Tetragonal BaMnPd2 from first principles

This crystal was modelled from BaMnAu2 (P4/mmm; itself made from MnZn by substitution) by replacing Au by Pd.

Method
We optimised the atoms and lattice with plane-wave PBEsol in VASP, keeping the symmetry. We then ran r2SCAN (Quantum ESPRESSO) on the result. For comparison we relaxed it with the machine-learned potential SevenNet-l3i5.

Computing times, on virtual CPUs of a shared server
Method | k-points | One run
PBEsol (VASP) | 12×12×6 | not given
r2SCAN (Quantum ESPRESSO) | 12×12×6 | 11 min on 4 CPUs
SevenNet-l3i5 | n/a | under 1 s on 1 CPU
One run is the wall time to compute the 4-atom cell from scratch, at fixed geometry with those k-points, plus any analysis of its bands, orbitals and charges, which differs between methods.

The density of states is a broadened average over interpolated bands, and can be 20% or more from the value at the Fermi level itself. The formation energy's elemental references include antiferromagnetic fcc Mn. The Fermi velocity is from interpolated bands, which at times puts it 10 to 20% too low. Bulk BaMnPd2 was computed with parallel spins. At its relaxed geometry under PBEsol, the lower of two antiparallel starts ends within 15 meV per magnetic atom, so the true order is left open.

Structure
data_BaMnPd2
_symmetry_space_group_name_H-M 'P4/mmm'
_symmetry_Int_Tables_number 123
_cell_length_a 3.313
_cell_length_b 3.313
_cell_length_c 7.334
_cell_angle_alpha 90
_cell_angle_beta 90
_cell_angle_gamma 90
loop_
_atom_site_label
_atom_site_fract_x
_atom_site_fract_y
_atom_site_fract_z
Mn1 0 0 0
Ba1 0 0 0.5
Pd1 0.5 0.5 0.185

Properties
Property | PBEsol | SevenNet-l3i5 | r2SCAN
Formation energy (eV/atom) | −0.070 | −0.200 | n/a
Spin moment per atom (μB) | 1.13 | n/a | 1.18
Volume per atom (Å³) | 20.12 | 21.78 | n/a
Bulk modulus (GPa) | n/a | 59 | n/a
Density of states at E_F (states/eV per atom) | 0.48 | n/a | 0.38
Mean Fermi velocity (10⁵ m/s) | 4.6 | n/a | 5.0

It has no band gap in PBEsol.

Stability
At 0 K, SevenNet-l3i5 finds it unstable, with imaginary vibration in a supercell of 64 atoms (down to 37i cm⁻¹).